Relaxed structures: Sc3RhNi2Ge3

Shear strain was applied to Sc3RhNi2Ge3 between [001] and [010]. The strain is the decrease of the right angle between them, in hundredths of a radian. Indices refer to the conventional cell of the ordered crystal (Amm2). On the hexagonal axes of the simpler crystal in which Ni and Rh aren't told apart, [001] is of the type <11-20> and [010] is of the type <10-10>. Only the atoms relaxed in the strained cells.

Sc3RhNi2Ge3 (Amm2), +2.25% shear strain between [001] and [010], relaxed in r2SCAN (VASP):
{"group": "Pm", "cell": {"a": 6.375, "b": 3.9, "c": 6.502, "beta": 118.88}, "sites": [["Ge", "1a", 0.4067, 0, 0.4091], ["Ge", "1b", 0.1011, 0.5, 0.7605], ["Ge", "1b", 0.7612, 0.5, 0.1021], ["Ni", "1b", 0.1813, 0.5, 0.4215], ["Ni", "1b", 0.4213, 0.5, 0.1846], ["Rh", "1b", 0.66, 0.5, 0.662], ["Sc", "1a", 0.4336, 0, 0.8493], ["Sc", "1a", 0.852, 0, 0.4309], ["Sc", "1a", 0.995, 0, 0.9923]]}

Sc3RhNi2Ge3 (Amm2), +2.25% shear strain between [001] and [010], relaxed in PBEsol (GPAW):
{"group": "Pm", "cell": {"a": 6.323, "b": 3.875, "c": 6.449, "beta": 118.77}, "sites": [["Ge", "1a", 0.4063, 0, 0.4085], ["Ge", "1b", 0.1015, 0.5, 0.7605], ["Ge", "1b", 0.7612, 0.5, 0.1021], ["Ni", "1b", 0.1802, 0.5, 0.4213], ["Ni", "1b", 0.4206, 0.5, 0.1832], ["Rh", "1b", 0.6603, 0.5, 0.6624], ["Sc", "1a", 0.4339, 0, 0.8507], ["Sc", "1a", 0.8533, 0, 0.4312], ["Sc", "1a", 0.995, 0, 0.9922]]}

Sc3RhNi2Ge3 (Amm2), +4.5% shear strain between [001] and [010], relaxed in r2SCAN (VASP):
{"group": "Pm", "cell": {"a": 6.312, "b": 3.9, "c": 6.55, "beta": 118.64}, "sites": [["Ge", "1a", 0.0047, 0, 0.4103], ["Ge", "1b", 0.3411, 0.5, 0.1025], ["Ge", "1b", 0.6594, 0.5, 0.76], ["Ni", "1b", 0.242, 0.5, 0.4215], ["Ni", "1b", 0.7651, 0.5, 0.1863], ["Rh", "1b", 0.0039, 0.5, 0.663], ["Sc", "1a", 0.4129, 0, 0.8477], ["Sc", "1a", 0.5763, 0, 0.4294], ["Sc", "1a", 0.9945, 0, 0.9913]]}

Sc3RhNi2Ge3 (Amm2), +4.5% shear strain between [001] and [010], relaxed in PBEsol (GPAW):
{"group": "Pm", "cell": {"a": 6.26, "b": 3.875, "c": 6.506, "beta": 118.7}, "sites": [["Ge", "1a", 0.0045, 0, 0.4096], ["Ge", "1b", 0.341, 0.5, 0.1024], ["Ge", "1b", 0.6589, 0.5, 0.7601], ["Ni", "1b", 0.243, 0.5, 0.4217], ["Ni", "1b", 0.7645, 0.5, 0.1848], ["Rh", "1b", 0.0042, 0.5, 0.6635], ["Sc", "1a", 0.4139, 0, 0.8491], ["Sc", "1a", 0.5754, 0, 0.4298], ["Sc", "1a", 0.9944, 0, 0.9912]]}

Sc3RhNi2Ge3 (Amm2), +6.75% shear strain between [001] and [010], relaxed in r2SCAN (VASP):
{"group": "Pm", "cell": {"a": 6.249, "b": 3.9, "c": 6.552, "beta": 117.67}, "sites": [["Ge", "1a", 0.0071, 0, 0.4116], ["Ge", "1b", 0.3414, 0.5, 0.1028], ["Ge", "1b", 0.6593, 0.5, 0.7594], ["Ni", "1b", 0.2437, 0.5, 0.4215], ["Ni", "1b", 0.767, 0.5, 0.1881], ["Rh", "1b", 0.006, 0.5, 0.6641], ["Sc", "1a", 0.41, 0, 0.846], ["Sc", "1a", 0.5738, 0, 0.4279], ["Sc", "1a", 0.9917, 0, 0.9906]]}

Sc3RhNi2Ge3 (Amm2), +6.75% shear strain between [001] and [010], relaxed in PBEsol (GPAW):
{"group": "Pm", "cell": {"a": 6.197, "b": 3.875, "c": 6.509, "beta": 117.73}, "sites": [["Ge", "1a", 0.0067, 0, 0.4108], ["Ge", "1b", 0.3411, 0.5, 0.1026], ["Ge", "1b", 0.6587, 0.5, 0.7596], ["Ni", "1b", 0.245, 0.5, 0.4219], ["Ni", "1b", 0.7665, 0.5, 0.1863], ["Rh", "1b", 0.0064, 0.5, 0.6647], ["Sc", "1a", 0.411, 0, 0.8474], ["Sc", "1a", 0.573, 0, 0.4283], ["Sc", "1a", 0.9916, 0, 0.9905]]}
